Relaxed structures: Cu2GeS3

In Cu2GeS3, one Cu atom in 10 was replaced by Si, Mo or Bi. All runs used one cell of 30 atoms, in which the atoms and the lattice relaxed.

Si substituting for Cu in Cu2GeS3 (Imm2), 1 in 10, relaxed in r2SCAN:
30
Lattice="-5.9739 -5.4632 -2.5249 -6.0996 5.598 -2.5456 8.0677 -0.0715 -5.1069" pbc="T T T"
S -1.798 0.035 -9.005
Cu -1.417 1.977 -7.954
Cu 2.008 -1.947 -7.592
Cu -2.063 -1.807 -7.632
S -4.385 1.893 -6.595
S 4.057 -1.8 -6.486
S -4.023 -1.699 -6.455
S 4.063 1.84 -6.529
S -0.036 -1.928 -6.408
S 0.135 1.874 -6.38
Ge 3.908 0.057 -5.256
Ge -8.038 -0.087 -5.203
Si -0.128 -3.656 -5.06
Cu -3.973 -3.542 -5.13
Ge 0.085 0.055 -5.099
Cu -4.146 3.701 -5.121
Ge -11.977 0.141 -5.042
Cu -0.077 3.708 -4.97
Ge -4.104 0.049 -4.949
S -2.142 3.578 -3.953
S -5.881 -3.645 -3.875
S -1.963 -3.628 -3.871
S -1.737 0.016 -3.888
S 2.059 -0.006 -3.885
S -6.043 3.76 -3.859
S -6.298 -0.01 -3.828
S 5.717 0.017 -3.778
Cu -1.918 1.819 -2.468
Cu -6.017 1.917 -2.543
Cu -1.932 -1.746 -2.443

Si substituting for Cu in Cu2GeS3 (Imm2), 1 in 10, relaxed in PBEsol:
30
Lattice="-5.9182 -5.4805 -2.5039 -5.9554 5.519 -2.5217 7.9278 -0.0093 -5.0464" pbc="T T T"
S -1.858 0.022 -8.871
Cu -1.97 -1.831 -7.555
Cu -1.979 1.873 -7.57
Cu 2.011 -1.893 -7.508
Cu 1.946 1.858 -7.532
S -4.096 1.852 -6.465
S 3.973 1.875 -6.481
S 0.007 -1.907 -6.355
S -3.94 -1.793 -6.428
S 4.005 -1.829 -6.397
S -0.028 1.882 -6.384
Ge 3.882 0.066 -5.205
Cu -3.885 -3.593 -5.074
Ge -7.914 -0.105 -5.128
Ge -11.768 0.054 -5.069
Si -0.009 -3.638 -5.023
Ge 0.068 0.11 -5.02
Cu -4.024 3.67 -5.045
Cu -0.026 3.702 -4.975
Ge -4.021 -0.092 -4.903
S -5.82 -3.633 -3.88
S -1.883 -3.6 -3.868
S -1.84 0.033 -3.866
S -2.04 3.574 -3.917
S -6.155 -0.025 -3.759
S 2.054 0.001 -3.829
S 5.823 0.047 -3.793
S -5.943 3.668 -3.849
Cu -1.937 -1.737 -2.479
Cu -1.909 1.814 -2.466

Si substituting for Cu in Cu2GeS3 (Imm2), 1 in 10, relaxed in HSE06:
30
Lattice="-5.9863 -5.4654 -2.5591 -6.1465 5.64 -2.5851 8.1003 -0.0942 -5.1643" pbc="T T T"
S -1.822 0.053 -9.173
Cu -1.462 1.984 -8.025
Cu 2.034 -1.947 -7.679
Cu -2.097 -1.797 -7.737
S -4.456 1.904 -6.693
S 4.08 1.82 -6.588
S 4.083 -1.791 -6.522
S -4.05 -1.659 -6.526
S -0.041 -1.923 -6.45
S 0.124 1.827 -6.446
Ge -8.083 -0.056 -5.295
Ge 3.93 0.058 -5.316
Cu -3.996 -3.52 -5.204
Ge 0.092 0.035 -5.165
Ge -12.012 0.178 -5.155
Cu -4.197 3.729 -5.194
Si -0.134 -3.67 -5.126
Ge -4.135 0.08 -5.023
Cu -0.094 3.683 -5.011
S 2.067 -0.008 -3.975
S -2.176 3.63 -4.005
S -1.947 -3.669 -3.918
S -5.888 -3.649 -3.901
S -6.35 0.008 -3.931
S -1.699 0.012 -3.947
S 5.738 0.036 -3.851
S -6.084 3.796 -3.883
Cu -6.046 1.928 -2.563
Cu -1.913 1.835 -2.503
Cu -1.928 -1.723 -2.447

Mo substituting for Cu in Cu2GeS3 (Imm2), 1 in 10, relaxed in r2SCAN:
30
Lattice="-5.7752 -5.5796 -2.6158 -5.7745 5.578 -2.6139 7.7006 0 -5.2308" pbc="T T T"
S -2.036 -0.024 -9.16
Cu -1.953 -1.918 -7.852
Cu 1.9 1.844 -7.856
Cu -1.927 1.876 -7.835
S 3.85 -1.888 -6.652
S -3.843 -1.877 -6.562
S -0.001 -1.869 -6.639
S 3.845 1.845 -6.641
S -3.858 1.891 -6.589
S -0.014 1.974 -6.597
S -0.018 -5.521 -6.512
Ge 3.846 -0.02 -5.431
Ge 0.06 0.103 -5.378
Ge -7.781 -0.073 -5.287
Cu -3.838 -3.73 -5.218
Mo -0.012 -3.671 -5.219
Ge -3.804 -0.046 -5.24
Cu -3.843 3.74 -5.245
Cu 0.005 3.784 -5.164
S -5.741 -3.745 -3.98
S -5.867 -0.015 -3.992
S -1.751 0.001 -3.969
S 1.983 0.013 -4.013
S -5.753 3.685 -3.986
S -1.953 3.686 -3.969
S -1.935 -3.708 -3.948
Cu -5.79 -1.89 -2.662
Cu -1.899 -1.856 -2.616
Cu -1.898 1.844 -2.597
Ge -0.009 -0.039 -0.15

Mo substituting for Cu in Cu2GeS3 (Imm2), 1 in 10, relaxed in PBEsol:
30
Lattice="-5.7259 -5.5575 -2.5981 -5.7251 5.555 -2.5944 7.6354 -0.0009 -5.1947" pbc="T T T"
S -2.022 -0.029 -9.054
Cu -1.944 -1.923 -7.805
Cu 1.879 1.833 -7.804
Cu -1.909 1.867 -7.789
S -0.002 -1.893 -6.632
S 3.816 -1.907 -6.619
S 3.807 1.852 -6.606
S -0.017 2.012 -6.568
S -3.81 -1.899 -6.526
S -3.813 1.907 -6.546
S -0.02 -5.492 -6.419
Ge 3.82 -0.025 -5.383
Ge 0.054 0.107 -5.367
Cu -3.805 -3.726 -5.184
Mo -0.005 -3.634 -5.179
Ge -7.713 -0.071 -5.247
Ge -3.76 -0.049 -5.218
Cu -3.809 3.734 -5.206
Cu 0.002 3.769 -5.115
S -5.694 -3.718 -3.967
S 1.955 0.011 -3.958
S -5.703 3.644 -3.971
S -1.935 3.644 -3.951
S -1.916 -3.663 -3.937
S -5.78 -0.017 -3.934
S -1.755 0.003 -3.909
Cu -5.728 -1.889 -2.652
Cu -1.885 -1.845 -2.598
Cu -1.888 1.836 -2.574
Ge -0.021 -0.046 -0.139

Mo substituting for Cu in Cu2GeS3 (Imm2), 1 in 10, relaxed in HSE06:
30
Lattice="-5.7737 -5.5978 -2.6447 -5.7771 5.5997 -2.6412 7.7019 -0.0036 -5.2883" pbc="T T T"
S -2.017 -0.019 -9.323
Cu -1.944 -1.907 -7.921
Cu 1.91 1.843 -7.932
Cu -1.929 1.87 -7.912
S 3.858 -1.869 -6.679
S 3.854 1.841 -6.678
S -3.845 -1.854 -6.622
S 0.007 -1.861 -6.641
S -3.877 1.858 -6.642
S -0.008 1.923 -6.643
Ge 3.84 -0.009 -5.496
Ge -7.762 -0.063 -5.369
Ge 0.052 0.085 -5.422
Cu -3.838 -3.735 -5.28
Mo -0.009 -3.726 -5.287
Ge -3.825 -0.044 -5.326
Cu -3.856 3.754 -5.29
Cu -0.001 3.786 -5.229
S -5.852 -0.015 -4.076
S -1.79 0.01 -4.063
S 1.987 0.01 -4.094
S -5.741 -3.767 -3.998
S -1.917 -3.745 -3.983
S 5.755 0.05 -4.019
S -5.769 3.727 -4.003
S -1.956 3.728 -3.996
Cu -5.784 -1.886 -2.665
Cu -1.906 -1.841 -2.642
Cu -1.896 1.855 -2.621
Ge 0.002 -0.028 -0.167

Bi substituting for Cu in Cu2GeS3 (Imm2), 1 in 10, relaxed in r2SCAN:
30
Lattice="-5.9261 -5.564 -2.5827 -5.9342 5.6178 -2.6789 7.8766 0.0403 -5.1957" pbc="T T T"
S -2.408 0.07 -9.185
Cu -2.116 -1.825 -7.86
Cu -1.844 1.953 -7.923
S -0.022 -1.541 -6.926
S 0.082 2.047 -6.661
S -3.976 -1.86 -6.559
S 3.957 -1.824 -6.594
S 3.973 1.915 -6.619
S -3.551 1.859 -6.403
Ge 0.04 0.183 -5.495
Ge 3.852 0.059 -5.425
Cu -4.136 -3.758 -5.275
Ge -3.746 -0.063 -5.259
Cu -3.961 3.792 -5.195
Cu -0.052 3.854 -5.154
Ge -8 -0.119 -4.929
Bi -0.091 -3.403 -4.821
S 1.906 -0.038 -4.053
S -6.034 -3.686 -3.99
S -1.783 -0.04 -4.005
S 5.777 -0.026 -4.007
S -5.585 0.072 -4.043
S -5.966 3.748 -4.047
S -2.023 3.792 -3.969
S -2.418 -3.89 -3.754
Cu -5.805 -1.81 -2.706
Cu -5.833 1.914 -2.668
Cu -1.994 1.893 -2.709
Cu -1.949 -1.954 -2.638
Ge -0.103 0.027 -0.182

Bi substituting for Cu in Cu2GeS3 (Imm2), 1 in 10, relaxed in PBEsol:
30
Lattice="-5.9146 -5.5216 -2.5256 -5.9192 5.5736 -2.6247 7.8757 0.0443 -5.1236" pbc="T T T"
S -2.327 0.057 -9.009
Cu -1.789 1.934 -7.813
Cu -2.09 -1.82 -7.709
S -0.004 -1.549 -6.833
S 0.099 2.067 -6.564
S -3.967 -1.878 -6.466
S 3.967 -1.815 -6.519
S 3.972 1.916 -6.548
S -3.494 1.836 -6.326
Ge 0.053 0.188 -5.397
Ge 3.884 0.067 -5.314
Cu -4.146 -3.738 -5.18
Ge -3.743 -0.075 -5.151
Cu -3.966 3.731 -5.126
Cu -0.041 3.846 -5.073
Ge -7.983 -0.128 -4.855
Bi -0.068 -3.255 -4.624
S 1.92 -0.05 -3.966
S -5.658 0.077 -3.991
S -5.943 3.696 -3.974
S -6.023 -3.63 -3.929
S -1.772 -0.051 -3.905
S 5.809 0.03 -3.895
S -2.015 3.73 -3.936
S -2.437 -3.871 -3.694
Cu -1.995 1.863 -2.657
Cu -1.944 -1.949 -2.583
Cu -5.8 -1.778 -2.646
Cu -5.835 1.879 -2.606
Ge -0.11 0.04 -0.156
